Crystal record: ReMn2Cu3Al6 (C2/m)

The starting structure is that of Al2MnCu (P4/mmm), with 1/3 of the Mn replaced by Re in one ordered arrangement.

We optimised the atoms and lattice with plane-wave PBE in VASP, keeping the symmetry. We then ran all-electron LDA (FLEUR) on the result. For comparison we relaxed it with the machine-learned potential PET-OMat-S.

Computing times, on virtual CPUs of a shared server
Method | k-points | One run
PBE (VASP) | 9×9×5 | not given
LDA (FLEUR) | 9×9×5 | 20 min on 8 CPUs
PET-OMat-S | n/a | under 1 s on 1 CPU
One run is the wall time to compute the 12-atom cell from scratch, at fixed geometry with those k-points, plus any analysis of its bands, orbitals and charges, which differs between methods.

The formation energy's elemental references include antiferromagnetic fcc Mn. Bulk ReMn2Cu3Al6 was computed with parallel spins. At its relaxed geometry under PBE, one antiparallel start ends about 130 meV per magnetic atom higher, and no other order was tried.

Formation energy (eV/atom): PBE gives −0.215, PET-OMat-S gives −0.222
Spin moment per atom (μB): PBE gives 0.42, LDA gives 0.38
Volume per atom (Å³): PBE gives 13.53, PET-OMat-S gives 13.56
Bulk modulus (GPa): PET-OMat-S gives 134

It has no band gap in PBE, and the states at the Fermi level are mainly Mn d and Re d.

At 0 K, PET-OMat-S finds no imaginary vibration in a supercell of 48 atoms.

data_ReMn2Cu3Al6
_symmetry_space_group_name_H-M 'C2/m'
_symmetry_Int_Tables_number 12
_cell_length_a 12.287
_cell_length_b 4.112
_cell_length_c 7.615
_cell_angle_alpha 90
_cell_angle_beta 122.43
_cell_angle_gamma 90
loop_
_atom_site_label
_atom_site_fract_x
_atom_site_fract_y
_atom_site_fract_z
Al1 0.4162 0 0.2513
Al2 0.0852 0 0.2494
Al3 0.7483 0 0.2484
Mn1 0.3308 0 0.5011
Cu1 0.8358 0 0.0067
Cu2 0 0.5 0
Re1 0 0 0.5